Triclinic C14H4I6N4 from first principles

This crystal was derived from C14H4F6N4 (P-1) by replacing F by I.

How was it computed?
We optimised the atoms and lattice with plane-wave r2SCAN+D3(BJ) in our DFT code, keeping the symmetry. We then ran the hybrid HSE06+D3(BJ) (VASP) on the result.

Computing times, on virtual CPUs of a shared AMD EPYC server
Method | k-points | One run
r2SCAN+D3(BJ) (our DFT code) | 4×2×2 | 45 s on 2 CPUs
r2SCAN+D3(BJ)-ATM+SOC (our DFT code) | 4×2×2 | 52 s on 4 CPUs
DD-RSH-CAM (VASP) | 2×1×1 | not given
HSE06+D3(BJ) (VASP) | 3×2×2 | not given
One run is the wall time to compute the 28-atom cell from scratch, at fixed geometry with those k-points, plus any analysis of its bands, orbitals and charges, which differs between methods. One run of DD-RSH-CAM (VASP) leaves out the run for its permittivity. Semilocal runs correct the energies, forces and stresses of HSE06+D3(BJ) (VASP) for a coarse k-mesh, and a single run's time leaves them out.

An atom moved by 1.4 Å as the cell relaxed, so its bonds may not be those that it was built with. The cell's proportions changed by 70% as it relaxed. Spin-orbit coupling is left out of the properties listed below, though the crystal holds I. The formation energy's elemental references include diamond-cubic C and the I2 molecule. The HSE06+D3(BJ) k-mesh is coarse, which can put its gap about 0.05 eV off.

Where are the atoms?
Triclinic, P-1 (No. 2), with a = 7.282 Å, b = 8.641 Å, c = 9.730 Å, α = 104.9°, β = 96.3°, γ = 114.3°
H 2i (0.202, 0.691, 0.531), 2i (0.651, 0.156, 0.643)
C 2i (0.015, 0.830, 0.580), 2i (0.160, 0.790, 0.508), 2i (0.758, 0.126, 0.588), 2i (0.186, 0.005, 0.382), 2i (0.042, 0.043, 0.451), 2i (0.202, 0.207, 0.267), 2i (0.298, 0.306, 0.164)
N 2i (0.067, 0.253, 0.326), 2i (0.267, 0.090, 0.290)
I 2i (0.078, 0.355, 0.037), 2i (0.558, 0.562, 0.304), 2i (0.414, 0.157, 0.015)

What does the calculation predict?
Band gap (eV): r2SCAN+D3(BJ) gives 1.50, HSE06+D3(BJ) gives 2.25
Formation energy (eV/atom): r2SCAN+D3(BJ) gives 0.116
Volume per atom (Å³): r2SCAN+D3(BJ) gives 18.68
Harmonic-mean electron mass (m_e): HSE06+D3(BJ) gives 4.601

In r2SCAN+D3(BJ) the valence edge is mainly I p; the conduction edge is mainly C p and N p. The hybrid DD-RSH-CAM in the program VASP disagrees on the band gap, giving 3.42 eV. The hybrid HSE06+D3(BJ) in our DFT code has no result, as its relaxation didn't settle in 14 steps.

What is known of its stability?
At 0 K, r2SCAN+D3(BJ) finds almost no stiffness against one strain. In r2SCAN+D3(BJ) it is unstable against its elements.